Tetragonal Pd12ZnAl3 from first principles

Pd12ZnAl3 was modelled from Ni12ZnAl3 (P4/mmm) by replacing Ni by Pd.

We optimised the atoms and lattice with plane-wave PBE in VASP, keeping the symmetry. For comparison we relaxed it with the machine-learned potential PET-OMat-S.

Computing times, on virtual CPUs of a shared server
Method | k-points | One run
PBE (VASP) | 9×9×2 | 1.7 min on 8 CPUs
PET-OMat-S | n/a | under 1 s on 1 CPU
One run is the wall time to compute the 16-atom cell from scratch, at fixed geometry with those k-points, plus any analysis of its bands, orbitals and charges, which differs between methods.

A machine-learned potential finds that this structure, once disturbed, distorts and gains at least 22 meV per atom. The density of states is a broadened average over interpolated bands, and can be 20% or more from the value at the Fermi level itself. The orbitals' densities at the program's own Fermi level add up to more than the PBE density of states. Two such values in three are over 10% too low, and some by half.

{"space_group": "P4/mmm (No. 123)", "abc_angstrom": [3.908, 3.908, 15.611], "angles": [90, 90, 90], "sites": [["Al", "2g", 0, 0, 0.249], ["Al", "1b", 0, 0, 0.5], ["Pd", "1c", 0.5, 0.5, 0], ["Pd", "2h", 0.5, 0.5, 0.2513], ["Pd", "1d", 0.5, 0.5, 0.5], ["Pd", "4i", 0, 0.5, 0.127], ["Pd", "4i", 0, 0.5, 0.3753], ["Zn", "1a", 0, 0, 0]]}

At 0 K, PET-OMat-S finds it unstable, with imaginary vibration in a supercell of 64 atoms (down to 57i cm⁻¹).

Method | Formation energy (eV/atom) | Volume per atom (Å³) | Bulk modulus (GPa) | Density of states within 0.4 eV of E_F (states/eV per atom)
PBE | −0.526 | 14.90 | n/a | 0.74
PET-OMat-S | −0.543 | 14.89 | 155 | n/a

It has no band gap in PBE, and the states at the Fermi level are mainly Pd d.